Relaxed structures: MgNi2IrO6

In MgNi2IrO6, one Ni atom in 8 (site 1 of 2) was replaced by Co, Sn or Pt. All runs used one cell of 40 atoms, in which the atoms and the lattice relaxed.

MgNi2IrO6 (R3), spin-polarized, relaxed in r2SCAN (doubtful):
{"group": "R3", "cell": {"a": 5.025, "c": 13.619}, "sites": [["Ir", "3a", 0, 0, 0.4911], ["Mg", "3a", 0, 0, 0.0001], ["Ni", "3a", 0, 0, 0.2927], ["Ni", "3a", 0, 0, 0.7984], ["O", "9b", 0.0097, 0.707, 0.3971], ["O", "9b", 0.0218, 0.3487, 0.5606]]}

MgNi2IrO6 (R3), spin-polarized, relaxed in PBEsol:
{"group": "R3", "cell": {"a": 4.983, "c": 13.48}, "sites": [["Ir", "3a", 0, 0, 0.4904], ["Mg", "3a", 0, 0, 0.0016], ["Ni", "3a", 0, 0, 0.291], ["Ni", "3a", 0, 0, 0.8009], ["O", "9b", 0.0018, 0.3107, 0.894], ["O", "9b", 0.0214, 0.6446, 0.0632]]}

Co substituting for Ni (site 1 of 2) in MgNi2IrO6 (R3), 1 in 8, spin-polarized, relaxed in r2SCAN (doubtful):
{"group": "R3", "cell": {"a": 10.027, "c": 13.643}, "sites": [["Co", "3a", 0, 0, 0.8045], ["Ir", "3a", 0, 0, 0.49], ["Ir", "9b", 0.001, 0.4993, 0.4903], ["Mg", "3a", 0, 0, 0.0024], ["Mg", "9b", 0.1671, 0.8322, 0.3332], ["Ni", "3a", 0, 0, 0.2919], ["Ni", "9b", 0.0001, 0.4998, 0.2916], ["Ni", "9b", 0.1662, 0.8321, 0.1317], ["O", "9b", 0.0024, 0.3449, 0.8942], ["O", "9b", 0.0029, 0.8492, 0.8929], ["O", "9b", 0.0058, 0.8286, 0.2265], ["O", "9b", 0.0156, 0.1723, 0.7344], ["O", "9b", 0.0206, 0.6829, 0.7298], ["O", "9b", 0.1516, 0.0042, 0.3965], ["O", "9b", 0.1596, 0.4779, 0.7301], ["O", "9b", 0.1696, 0.6772, 0.2266]]}

Co substituting for Ni (site 1 of 2) in MgNi2IrO6 (R3), 1 in 8, spin-polarized, relaxed in PBEsol:
{"group": "R3", "cell": {"a": 9.953, "c": 13.486}, "sites": [["Co", "3a", 0, 0, 0.8031], ["Ir", "3a", 0, 0, 0.4897], ["Ir", "9b", 0.0007, 0.4994, 0.4903], ["Mg", "3a", 0, 0, 0.0036], ["Mg", "9b", 0.1668, 0.8328, 0.3345], ["Ni", "3a", 0, 0, 0.2903], ["Ni", "9b", 0.1662, 0.8326, 0.1339], ["Ni", "9b", 0.1668, 0.8329, 0.6239], ["O", "9b", 0.0003, 0.8484, 0.8941], ["O", "9b", 0.0116, 0.8336, 0.2269], ["O", "9b", 0.0132, 0.3356, 0.2273], ["O", "9b", 0.018, 0.1715, 0.7328], ["O", "9b", 0.0224, 0.6786, 0.7293], ["O", "9b", 0.1542, 0.4768, 0.7296], ["O", "9b", 0.1561, 0.0109, 0.3959], ["O", "9b", 0.1651, 0.6773, 0.2267]]}

Sn substituting for Ni (site 1 of 2) in MgNi2IrO6 (R3), 1 in 8, spin-polarized, relaxed in r2SCAN (doubtful):
{"group": "R3", "cell": {"a": 10.15, "c": 13.703}, "sites": [["Ir", "3a", 0, 0, 0.491], ["Ir", "9b", 0.1677, 0.3404, 0.8241], ["Mg", "3a", 0, 0, 0.0057], ["Mg", "9b", 0.0059, 0.506, 0.9984], ["Ni", "3a", 0, 0, 0.293], ["Ni", "9b", 0.1655, 0.8307, 0.1316], ["Ni", "9b", 0.1663, 0.3357, 0.6246], ["O", "9b", 0.005, 0.3478, 0.8936], ["O", "9b", 0.0072, 0.8307, 0.2275], ["O", "9b", 0.008, 0.8474, 0.8953], ["O", "9b", 0.0149, 0.1858, 0.7298], ["O", "9b", 0.0224, 0.6857, 0.7314], ["O", "9b", 0.1504, 0.005, 0.3978], ["O", "9b", 0.1613, 0.483, 0.7311], ["O", "9b", 0.1707, 0.677, 0.2275], ["Sn", "3a", 0, 0, 0.794]]}

Sn substituting for Ni (site 1 of 2) in MgNi2IrO6 (R3), 1 in 8, spin-polarized, relaxed in PBEsol:
{"group": "R3", "cell": {"a": 10.067, "c": 13.578}, "sites": [["Ir", "3a", 0, 0, 0.4915], ["Ir", "9b", 0.1677, 0.3402, 0.8241], ["Mg", "3a", 0, 0, 0.0064], ["Mg", "9b", 0.0077, 0.507, 0.9995], ["Ni", "3a", 0, 0, 0.2926], ["Ni", "9b", 0.1657, 0.8314, 0.1342], ["Ni", "9b", 0.1663, 0.3353, 0.6245], ["O", "9b", 0.0028, 0.8429, 0.8958], ["O", "9b", 0.0115, 0.8354, 0.2276], ["O", "9b", 0.0146, 0.3334, 0.2268], ["O", "9b", 0.0179, 0.1877, 0.7267], ["O", "9b", 0.0239, 0.6803, 0.7311], ["O", "9b", 0.1542, 0.0113, 0.3975], ["O", "9b", 0.1554, 0.4813, 0.7304], ["O", "9b", 0.1655, 0.6773, 0.2278], ["Sn", "3a", 0, 0, 0.7931]]}

Pt substituting for Ni (site 1 of 2) in MgNi2IrO6 (R3), 1 in 8, spin-polarized, relaxed in PBEsol (doubtful):
{"group": "R3", "cell": {"a": 10.044, "c": 13.535}, "sites": [["Ir", "3a", 0, 0, 0.4903], ["Ir", "9b", 0.1671, 0.3393, 0.8232], ["Mg", "3a", 0, 0, 0.0072], ["Mg", "9b", 0.0046, 0.5054, 0.0004], ["Ni", "3a", 0, 0, 0.2912], ["Ni", "9b", 0.0008, 0.4985, 0.2897], ["Ni", "9b", 0.1657, 0.8312, 0.1342], ["O", "9b", 0.0031, 0.8443, 0.8964], ["O", "9b", 0.0117, 0.8348, 0.2272], ["O", "9b", 0.0156, 0.334, 0.2265], ["O", "9b", 0.0177, 0.1824, 0.7291], ["O", "9b", 0.0237, 0.6793, 0.7305], ["O", "9b", 0.1534, 0.4797, 0.7295], ["O", "9b", 0.155, 0.0112, 0.3968], ["O", "9b", 0.1658, 0.6777, 0.227], ["Pt", "3a", 0, 0, 0.8021]]}
